Trigonal Ru4CN3 from first principles

Ru4CN3 was built from Mo4CN3 (P3m1; itself made from MoN by substitution) by replacing Mo by Ru.

How was it computed?
VASP relaxed the cell in PBEsol, with PBE PAW potentials (C, N, Ru_pv), a 520 eV cutoff, Gaussian smearing of 0.1 eV. A copy was also relaxed with the machine-learned potential PET-OMat-S.

Computing times, on virtual CPUs of a shared server
Method | k-points | One run
PBEsol (VASP) | 14×14×3 | 2.2 min on 1 CPU
r2SCAN (VASP) | 14×14×3 | 5 min on 1 CPU
PET-OMat-S | n/a | under 1 s on 1 CPU
One run is the wall time to compute the 8-atom cell from scratch, at fixed geometry with those k-points, plus any analysis of its bands, orbitals and charges, which differs between methods.

A machine-learned potential finds that this structure, once disturbed, distorts and gains at least 215 meV per atom. The formation energy's elemental references include diamond-cubic C. The density of states is a broadened average over interpolated bands, and can be 20% or more from the value at the Fermi level itself.

Where are the atoms?
data_Ru4CN3
_symmetry_space_group_name_H-M 'P3m1'
_symmetry_Int_Tables_number 156
_cell_length_a 2.873
_cell_length_b 2.873
_cell_length_c 11.083
_cell_angle_alpha 90
_cell_angle_beta 90
_cell_angle_gamma 120
loop_
_atom_site_label
_atom_site_fract_x
_atom_site_fract_y
_atom_site_fract_z
C1 0.3333 0.6667 0.8784
N1 0.3333 0.6667 0.6098
N2 0.6667 0.3333 0.3627
N3 0.6667 0.3333 0.1429
Ru1 0 0 0.7516
Ru2 0 0 0.2505
Ru3 0 0 0.5159
Ru4 0 0 0.9882

What does the calculation predict?
Property | Method and value
Formation energy (eV/atom) | PBEsol gives 0.554, PET-OMat-S gives 0.642
Volume per atom (Å³) | PBEsol gives 9.90, PET-OMat-S gives 10.35
Density of states at E_F (states/eV per atom) | PBEsol gives 0.72

It has no band gap in PBEsol, and the states at the Fermi level are mainly Ru d.

What is known of its stability?
At 0 K, PET-OMat-S finds it unstable, with imaginary vibration at the zone centre (down to 125i cm⁻¹). In PBEsol it is unstable against its elements.